Relaxed structures: AgReO4

One point defect at a time was put into AgReO4: O vacancy; Ag vacancy; Cu interstitial. The perfect cell has 24 atoms. Its lattice was held, and the atoms relaxed.

A neutral O vacancy in AgReO4 (I41/a), 24-atom cell, relaxed in r2SCAN (VASP):
23
Lattice="-2.68 2.68 -5.786 2.68 -2.68 -5.786 -5.36 -5.36 0" pbc="T T T"
O -4.122 -3.448 -9.702
O -1.202 -2.03 -9.722
O -4.584 -1.403 -7.795
O 0.812 -1.375 -7.762
O -6.037 -3.908 -7.672
O -0.67 -3.856 -7.668
Ag -3.134 -4.819 -7.423
O -1.886 -1.403 -6.914
Re -2.58 -2.661 -5.927
Ag -5.341 -0.075 -5.814
Re -2.679 2.632 -5.809
Ag -5.359 -5.283 -5.728
O -3.985 -2.137 -5.088
O -1.437 -3.504 -4.921
O -6.837 -3.499 -4.817
O 1.417 -2.006 -4.833
O -3.931 -4.691 -3.929
O -1.41 -0.801 -3.894
Ag -0.003 -2.703 -2.974
Re -2.671 -5.359 -2.938
Re -2.607 0.02 -2.918
O -0.727 -1.26 -1.054
O -4.597 -4.142 -0.975

A neutral O vacancy in AgReO4 (I41/a), 24-atom cell, relaxed in PBEsol (VASP):
23
Lattice="-2.6703 2.6703 -5.6602 2.6703 -2.6703 -5.6602 -5.3406 -5.3406 0" pbc="T T T"
O -1.215 -2.024 -9.566
O -4.097 -3.466 -9.502
Re -5.325 -2.681 -8.517
O -4.553 -1.392 -7.59
O 0.826 -1.316 -7.608
O -6.054 -3.897 -7.465
O -0.723 -3.767 -7.431
Ag -3.181 -4.807 -7.243
O -1.838 -1.354 -6.806
Re -2.49 -2.684 -5.857
Ag -5.333 -0.103 -5.689
Re -2.68 2.618 -5.683
Ag -5.35 -5.259 -5.572
O -3.888 -2.169 -4.996
O -1.367 -3.513 -4.8
O -6.824 -3.53 -4.695
O 1.398 -1.993 -4.694
O -3.907 -4.672 -3.861
O -1.426 -0.833 -3.814
Ag -0.027 -2.689 -2.904
Re -2.607 0.049 -2.859
O -0.77 -1.238 -1.076
O -4.579 -4.112 -0.964

A neutral Ag vacancy in AgReO4 (I41/a), 24-atom cell, spin-polarized, relaxed in r2SCAN (VASP):
23
Lattice="-2.68 2.68 -5.786 2.68 -2.68 -5.786 -5.36 -5.36 0" pbc="T T T"
O -4.104 -3.35 -9.859
O -1.217 -1.949 -9.43
Re 0 -2.68 -8.417
O -6.069 -3.948 -7.865
O -4.652 -1.412 -7.865
O -0.741 -3.92 -7.418
O 0.741 -1.44 -7.418
O -3.472 -3.773 -6.781
O -1.932 -1.326 -6.759
Ag -5.393 -5.248 -5.913
Ag -5.327 -0.112 -5.913
Re -2.743 -2.554 -5.788
Re -2.617 2.554 -5.788
O -6.709 -3.612 -4.892
O -4.011 -1.748 -4.892
O -1.557 -3.288 -4.732
O 1.557 -2.072 -4.732
O -3.936 -4.69 -4.073
O -1.463 -0.731 -3.644
Re -2.68 -5.36 -3.07
Ag 0 -2.68 -2.968
O -4.568 -4.267 -0.995
O -0.748 -1.354 -0.973

A neutral Ag vacancy in AgReO4 (I41/a), 24-atom cell, spin-polarized, relaxed in PBEsol (VASP):
23
Lattice="-2.6703 2.6703 -5.6602 2.6703 -2.6703 -5.6602 -5.3406 -5.3406 0" pbc="T T T"
O -4.08 -3.348 -9.667
O -1.217 -1.934 -9.254
Re 0 -2.67 -8.23
O -6.057 -3.942 -7.662
O -4.624 -1.399 -7.662
O -0.751 -3.913 -7.228
O 0.751 -1.428 -7.228
O -3.456 -3.761 -6.672
O -1.899 -1.313 -6.64
Ag -5.368 -5.209 -5.779
Ag -5.313 -0.132 -5.779
Re -2.722 -2.545 -5.667
Re -2.618 2.545 -5.667
O -6.682 -3.606 -4.776
O -3.999 -1.735 -4.776
O -1.549 -3.29 -4.587
O 1.549 -2.05 -4.587
O -3.931 -4.663 -4.007
O -1.453 -0.737 -3.594
Re -2.67 -5.341 -3
Ag 0 -2.67 -2.902
O -4.554 -4.249 -1.012
O -0.771 -1.357 -0.98

A neutral Cu interstitial in AgReO4 (I41/a), 24-atom cell, relaxed in r2SCAN (VASP):
25
Lattice="-2.68 2.68 -5.786 2.68 -2.68 -5.786 -5.36 -5.36 0" pbc="T T T"
Ag -2.68 -2.68 -11.14
O -4.174 -3.643 -9.702
O -1.186 -1.717 -9.702
Re -5.436 -2.861 -8.756
Re 0.076 -2.499 -8.756
O -6.225 -4.083 -7.775
O -0.819 -3.727 -7.78
O -4.541 -1.633 -7.78
O 0.865 -1.277 -7.775
O -3.443 -3.947 -6.814
O -1.917 -1.413 -6.814
Re -2.68 -2.68 -5.871
Ag 0 0 -5.842
O -6.813 -3.509 -4.912
O 1.453 -1.851 -4.912
O -1.455 -3.431 -4.847
O -3.905 -1.929 -4.847
O -3.966 -4.691 -3.916
O -1.395 -0.669 -3.916
Ag -5.334 -2.724 -2.988
Ag -0.026 -2.636 -2.988
Cu -2.68 -2.68 -2.078
O -4.522 -4.164 -1.057
O -0.838 -1.196 -1.057
Re 0 0 -0.075

A neutral Cu interstitial in AgReO4 (I41/a), 24-atom cell, relaxed in PBEsol (VASP):
25
Lattice="-2.6703 2.6703 -5.6602 2.6703 -2.6703 -5.6602 -5.3406 -5.3406 0" pbc="T T T"
Re 0 0 -11.319
Ag -2.67 -2.67 -10.867
O -4.17 -3.654 -9.536
O -1.17 -1.687 -9.536
O -6.232 -4.077 -7.576
O -0.795 -3.701 -7.619
O -4.546 -1.64 -7.619
O 0.891 -1.263 -7.576
O -3.428 -3.95 -6.723
O -1.912 -1.391 -6.723
Re -2.67 -2.67 -5.775
Ag 0 0 -5.736
O -6.78 -3.543 -4.722
O -1.44 -3.423 -4.745
O -3.9 -1.918 -4.745
O 1.439 -1.798 -4.722
O -3.988 -4.642 -3.867
O -1.353 -0.699 -3.867
Re -2.785 -5.538 -2.937
Ag -5.283 -2.714 -2.905
Ag -0.057 -2.627 -2.905
Re -2.556 0.198 -2.937
Cu -2.67 -2.67 -2.046
O -4.491 -4.168 -1.006
O -0.85 -1.173 -1.006
